Relaxed structures: HgZnTe2

Shear strain was applied to HgZnTe2 between [1-100] and [0001]. The strain is the decrease of the right angle between them, in hundredths of a radian. Indices refer to the conventional cell of the ordered crystal (R3m). On the cubic axes of the simpler crystal in which Zn and Hg aren't told apart, [0001] is of the type <111> and [1-100] is of the type <211>. Only the atoms relaxed in the strained cells.

HgZnTe2 (R3m), relaxed in rev-vdW-DF2 (CP2K):
{"group": "R3m", "cell": {"a": 4.539, "c": 44.715}, "sites": [["Hg", "3a", 0, 0, 0.1234], ["Hg", "3a", 0, 0, 0.8788], ["Te", "3a", 0, 0, 0.1872], ["Te", "3a", 0, 0, 0.4318], ["Te", "3a", 0, 0, 0.6873], ["Te", "3a", 0, 0, 0.9428], ["Zn", "3a", 0, 0, 0.3718], ["Zn", "3a", 0, 0, 0.627]]}

HgZnTe2 (R3m), +1.5% shear strain between [1-100] and [0001], relaxed in r2SCAN (VASP):
{"group": "Cm", "cell": {"a": 7.762, "b": 4.482, "c": 14.898, "beta": 99.14}, "sites": [["Hg", "2a", 0.1212, 0, 0.3699], ["Hg", "2a", 0.379, 0.5, 0.6354], ["Te", "2a", 0.1868, 0.5, 0.0621], ["Te", "2a", 0.189, 0, 0.5609], ["Te", "2a", 0.4315, 0, 0.296], ["Te", "2a", 0.4442, 0.5, 0.8274], ["Zn", "2a", 0.1279, 0.5, 0.8817], ["Zn", "2a", 0.3704, 0, 0.1164]]}

HgZnTe2 (R3m), +1.5% shear strain between [1-100] and [0001], relaxed in PBEsol (VASP):
{"group": "Cm", "cell": {"a": 7.705, "b": 4.448, "c": 14.767, "beta": 99.15}, "sites": [["Hg", "2a", 0.1214, 0, 0.3699], ["Hg", "2a", 0.3781, 0.5, 0.6351], ["Te", "2a", 0.1874, 0.5, 0.0624], ["Te", "2a", 0.1884, 0, 0.561], ["Te", "2a", 0.432, 0, 0.2965], ["Te", "2a", 0.444, 0.5, 0.8272], ["Zn", "2a", 0.1277, 0.5, 0.8814], ["Zn", "2a", 0.3711, 0, 0.1165]]}

HgZnTe2 (R3m), +1.5% shear strain between [1-100] and [0001], relaxed in rev-vdW-DF2 (CP2K):
{"group": "Cm", "cell": {"a": 7.863, "b": 4.539, "c": 15.09, "beta": 99.14}, "sites": [["Hg", "2a", 0.1213, 0, 0.3701], ["Hg", "2a", 0.3836, 0.5, 0.6362], ["Te", "2a", 0.183, 0.5, 0.0618], ["Te", "2a", 0.193, 0, 0.5613], ["Te", "2a", 0.4313, 0, 0.2957], ["Te", "2a", 0.4445, 0.5, 0.828], ["Zn", "2a", 0.1276, 0.5, 0.8809], ["Zn", "2a", 0.3656, 0, 0.1159]]}

HgZnTe2 (R3m), +3% shear strain between [1-100] and [0001], relaxed in r2SCAN (VASP):
{"group": "Cm", "cell": {"a": 7.763, "b": 4.482, "c": 14.861, "beta": 98.3}, "sites": [["Hg", "2a", 0.1189, 0, 0.37], ["Hg", "2a", 0.3795, 0.5, 0.6354], ["Te", "2a", 0.1865, 0.5, 0.0621], ["Te", "2a", 0.191, 0, 0.5609], ["Te", "2a", 0.431, 0, 0.296], ["Te", "2a", 0.4457, 0.5, 0.8274], ["Zn", "2a", 0.1284, 0.5, 0.8817], ["Zn", "2a", 0.369, 0, 0.1165]]}

HgZnTe2 (R3m), +3% shear strain between [1-100] and [0001], relaxed in PBEsol (VASP):
{"group": "Cm", "cell": {"a": 7.705, "b": 4.448, "c": 14.73, "beta": 98.32}, "sites": [["Hg", "2a", 0.1196, 0, 0.3699], ["Hg", "2a", 0.3778, 0.5, 0.6351], ["Te", "2a", 0.1873, 0.5, 0.0624], ["Te", "2a", 0.1897, 0, 0.561], ["Te", "2a", 0.4318, 0, 0.2965], ["Te", "2a", 0.4457, 0.5, 0.8272], ["Zn", "2a", 0.1283, 0.5, 0.8814], ["Zn", "2a", 0.3698, 0, 0.1165]]}

HgZnTe2 (R3m), +3% shear strain between [1-100] and [0001], relaxed in rev-vdW-DF2 (CP2K):
{"group": "Cm", "cell": {"a": 7.863, "b": 4.539, "c": 15.053, "beta": 98.3}, "sites": [["Hg", "2a", 0.1166, 0, 0.3702], ["Hg", "2a", 0.3825, 0.5, 0.6362], ["Te", "2a", 0.1831, 0.5, 0.0619], ["Te", "2a", 0.1937, 0, 0.5613], ["Te", "2a", 0.4287, 0, 0.2957], ["Te", "2a", 0.4491, 0.5, 0.828], ["Zn", "2a", 0.1317, 0.5, 0.8808], ["Zn", "2a", 0.3646, 0, 0.1159]]}

HgZnTe2 (R3m), +4.5% shear strain between [1-100] and [0001], relaxed in r2SCAN (VASP):
{"group": "Cm", "cell": {"a": 7.764, "b": 4.482, "c": 14.824, "beta": 97.47}, "sites": [["Hg", "2a", 0.1157, 0, 0.37], ["Hg", "2a", 0.379, 0.5, 0.6354], ["Te", "2a", 0.1869, 0.5, 0.0622], ["Te", "2a", 0.1922, 0, 0.5608], ["Te", "2a", 0.4296, 0, 0.2961], ["Te", "2a", 0.4482, 0.5, 0.8273], ["Zn", "2a", 0.13, 0.5, 0.8818], ["Zn", "2a", 0.3684, 0, 0.1165]]}

HgZnTe2 (R3m), +4.5% shear strain between [1-100] and [0001], relaxed in PBEsol (VASP):
{"group": "Cm", "cell": {"a": 7.706, "b": 4.448, "c": 14.694, "beta": 97.48}, "sites": [["Hg", "2a", 0.1167, 0, 0.37], ["Hg", "2a", 0.3773, 0.5, 0.6351], ["Te", "2a", 0.1874, 0.5, 0.0624], ["Te", "2a", 0.191, 0, 0.5609], ["Te", "2a", 0.4309, 0, 0.2965], ["Te", "2a", 0.4481, 0.5, 0.8272], ["Zn", "2a", 0.1298, 0.5, 0.8813], ["Zn", "2a", 0.3688, 0, 0.1166]]}

HgZnTe2 (R3m), +4.5% shear strain between [1-100] and [0001], relaxed in rev-vdW-DF2 (CP2K):
{"group": "Cm", "cell": {"a": 7.865, "b": 4.539, "c": 15.016, "beta": 97.47}, "sites": [["Hg", "2a", 0.1133, 0, 0.3704], ["Hg", "2a", 0.3821, 0.5, 0.6362], ["Te", "2a", 0.1839, 0.5, 0.0619], ["Te", "2a", 0.195, 0, 0.5612], ["Te", "2a", 0.4274, 0, 0.2958], ["Te", "2a", 0.4512, 0.5, 0.828], ["Zn", "2a", 0.1328, 0.5, 0.8808], ["Zn", "2a", 0.3644, 0, 0.1159]]}
